Relaxed structures: Pu2Pt

Films of Pu2Pt with (001) faces were cut to different thicknesses. Each has the bulk's composition, and bare surfaces. The in-plane lattice was held at the bulk's, and all atoms relaxed.

The (001) surface of Pu2Pt (Pnma), 4.6 Å film, spin-polarized, relaxed in PBEsol:
6
Lattice="7.2956 0 0 0 4.1098 0 0 0 16.1926" pbc="T T F"
Pu 0.587 1.027 6.661
Pu 4.231 3.082 6.659
Pt 5.472 1.027 8.094
Pt 1.824 3.082 8.099
Pu 3.065 1.027 9.533
Pu 6.708 3.082 9.532

The (001) surface of Pu2Pt (Pnma), 9.2 Å film, spin-polarized, relaxed in PBEsol:
12
Lattice="7.2956 0 0 0 4.1098 0 0 0 20.803" pbc="T T F"
Pu 3.608 3.082 6.623
Pu 0.987 1.027 7.143
Pt 5.386 1.027 7.261
Pt 1.831 3.082 8.998
Pu 6.25 3.082 8.983
Pu 3.824 1.027 9.739
Pu 0.177 1.027 11.064
Pu 2.602 3.082 11.82
Pt 5.479 3.082 11.805
Pt 1.738 1.027 13.542
Pu 4.635 1.027 13.66
Pu 7.256 3.082 14.18

The (001) surface of Pu2Pt (Pnma), 13.8 Å film, spin-polarized, relaxed in PBEsol:
18
Lattice="7.2956 0 0 0 4.1098 0 0 0 25.4135" pbc="T T F"
Pu 3.65 3.082 6.61
Pu 1.098 1.027 7.196
Pt 5.417 1.027 7.234
Pu 6.422 3.082 8.866
Pt 1.99 3.082 9.082
Pu 3.953 1.027 9.759
Pu 0.331 1.027 11.108
Pt 5.561 3.082 11.61
Pu 2.61 3.082 11.971
Pu 4.685 1.027 13.443
Pt 1.735 1.027 13.804
Pu 6.964 3.082 14.305
Pu 3.343 3.082 15.655
Pt 5.306 1.027 16.332
Pu 0.873 1.027 16.547
Pt 1.879 3.082 18.179
Pu 6.198 3.082 18.217
Pu 3.646 1.027 18.803

The (001) surface of Pu2Pt (Pnma), 18.4 Å film, spin-polarized, relaxed in PBEsol:
24
Lattice="7.2956 0 0 0 4.1098 0 0 0 30.0239" pbc="T T F"
Pu 3.612 3.082 6.607
Pu 1.063 1.027 7.194
Pt 5.382 1.027 7.226
Pu 6.389 3.082 8.86
Pt 1.955 3.082 9.082
Pu 3.915 1.027 9.75
Pu 0.285 1.027 11.113
Pt 5.517 3.082 11.601
Pu 2.533 3.082 11.979
Pu 4.57 1.027 13.382
Pt 1.648 1.027 13.842
Pu 6.903 3.082 14.312
Pu 3.255 3.082 15.711
Pt 5.296 1.027 16.182
Pu 0.923 1.027 16.642
Pu 6.181 3.082 18.045
Pt 1.869 3.082 18.423
Pu 3.933 1.027 18.911
Pu 0.267 1.027 20.274
Pt 5.603 3.082 20.942
Pu 2.742 3.082 21.164
Pt 1.734 1.027 22.798
Pu 4.711 1.027 22.83
Pu 7.26 3.082 23.417
